Relaxed structures: SrGa2Al

Films of SrGa2Al with (001) faces were cut to different thicknesses. Each has the bulk's composition, and bare surfaces. Indices refer to the conventional cell of the ordered crystal (Pnma). The in-plane lattice was held at the bulk's, and all atoms relaxed.

SrGa2Al (Pnma), relaxed in PBEsol:
{"group": "Pnma", "cell": {"a": 7.522, "b": 4.148, "c": 11.433}, "sites": [["Al", "4c", 0.1341, 0.25, 0.5596], ["Ga", "4c", 0.0397, 0.25, 0.3408], ["Ga", "4c", 0.1982, 0.25, 0.1461], ["Sr", "4c", 0.1294, 0.25, 0.8629]]}

The (001) surface of SrGa2Al (Pnma), 5.7 Å film, relaxed in r2SCAN:
8
Lattice="7.5865 0 0 0 4.1843 0 0 0 17.3541" pbc="T T F"
Al 0.997 1.046 6.778
Sr 4.791 1.046 7.219
Ga 2.308 3.138 7.49
Ga 7.273 3.138 7.49
Ga 3.479 3.138 9.864
Ga 6.102 3.138 9.864
Sr 0.997 1.046 10.135
Al 4.791 1.046 10.577

The (001) surface of SrGa2Al (Pnma), 5.7 Å film, relaxed in PBEsol:
8
Lattice="7.5222 0 0 0 4.1484 0 0 0 17.3541" pbc="T T F"
Al 0.989 1.037 6.758
Sr 4.75 1.037 7.253
Ga 2.299 3.111 7.507
Ga 7.201 3.111 7.506
Ga 3.44 3.111 9.848
Ga 6.06 3.111 9.847
Sr 0.989 1.037 10.101
Al 4.75 1.037 10.596

The (001) surface of SrGa2Al (Pnma), 11.4 Å film, relaxed in r2SCAN:
16
Lattice="7.5865 0 0 0 4.1843 0 0 0 23.0708" pbc="T T F"
Al 0.919 1.046 6.776
Sr 4.716 1.046 7.342
Ga 2.256 3.138 7.427
Ga 7.207 3.138 7.46
Ga 3.512 3.138 9.724
Ga 6.078 3.138 9.766
Sr 0.989 1.046 10.076
Al 4.799 1.046 10.808
Al 2.788 3.138 12.262
Sr 6.598 3.138 12.995
Ga 1.509 1.046 13.304
Ga 4.075 1.046 13.347
Ga 0.379 1.046 15.611
Ga 5.33 1.046 15.644
Sr 2.87 3.138 15.729
Al 6.668 3.138 16.295

The (001) surface of SrGa2Al (Pnma), 11.4 Å film, relaxed in PBEsol:
16
Lattice="7.5222 0 0 0 4.1484 0 0 0 23.0708" pbc="T T F"
Al 0.918 1.037 6.792
Sr 4.691 1.037 7.388
Ga 2.266 3.111 7.435
Ga 7.138 3.111 7.484
Ga 3.482 3.111 9.713
Ga 6.054 3.111 9.786
Sr 0.992 1.037 10.081
Al 4.759 1.037 10.832
Al 2.764 3.111 12.239
Sr 6.53 3.111 12.99
Ga 1.468 1.037 13.284
Ga 4.04 1.037 13.358
Ga 0.384 1.037 15.587
Ga 5.256 1.037 15.636
Sr 2.832 3.111 15.683
Al 6.605 3.111 16.278

The (001) surface of SrGa2Al (Pnma), 17.2 Å film, relaxed in r2SCAN:
24
Lattice="7.5865 0 0 0 4.1843 0 0 0 28.7875" pbc="T T F"
Al 0.929 1.046 6.756
Sr 4.73 1.046 7.329
Ga 2.268 3.138 7.399
Ga 7.218 3.138 7.459
Ga 3.524 3.138 9.697
Ga 6.088 3.138 9.772
Sr 1.002 1.046 10.045
Al 4.828 1.046 10.799
Al 2.817 3.138 12.234
Sr 6.635 3.138 13.081
Ga 1.552 1.046 13.242
Ga 4.124 1.046 13.323
Ga 0.331 1.046 15.465
Ga 5.345 1.046 15.546
Sr 2.842 3.138 15.706
Al 6.61 3.138 16.554
Al 1.035 1.046 17.989
Sr 4.795 1.046 18.743
Ga 2.294 3.138 19.015
Ga 7.318 3.138 19.091
Ga 3.425 3.138 21.329
Ga 6.062 3.138 21.389
Sr 0.937 1.046 21.458
Al 4.722 1.046 22.031

The (001) surface of SrGa2Al (Pnma), 17.2 Å film, relaxed in PBEsol:
24
Lattice="7.5222 0 0 0 4.1484 0 0 0 28.7875" pbc="T T F"
Al 0.927 1.037 6.792
Sr 4.701 1.037 7.398
Ga 2.275 3.111 7.426
Ga 7.149 3.111 7.501
Ga 3.492 3.111 9.708
Ga 6.061 3.111 9.811
Sr 1.002 1.037 10.066
Al 4.791 1.037 10.838
Al 2.785 3.111 12.231
Sr 6.56 3.111 13.091
Ga 1.507 1.037 13.23
Ga 4.077 1.037 13.347
Ga 0.316 1.037 15.441
Ga 5.268 1.037 15.558
Sr 2.799 3.111 15.697
Al 6.546 3.111 16.556
Al 1.029 1.037 17.95
Sr 4.763 1.037 18.721
Ga 2.3 3.111 18.976
Ga 7.253 3.111 19.08
Ga 3.388 3.111 21.287
Sr 0.94 1.037 21.39
Ga 6.036 3.111 21.361
Al 4.688 1.037 21.996
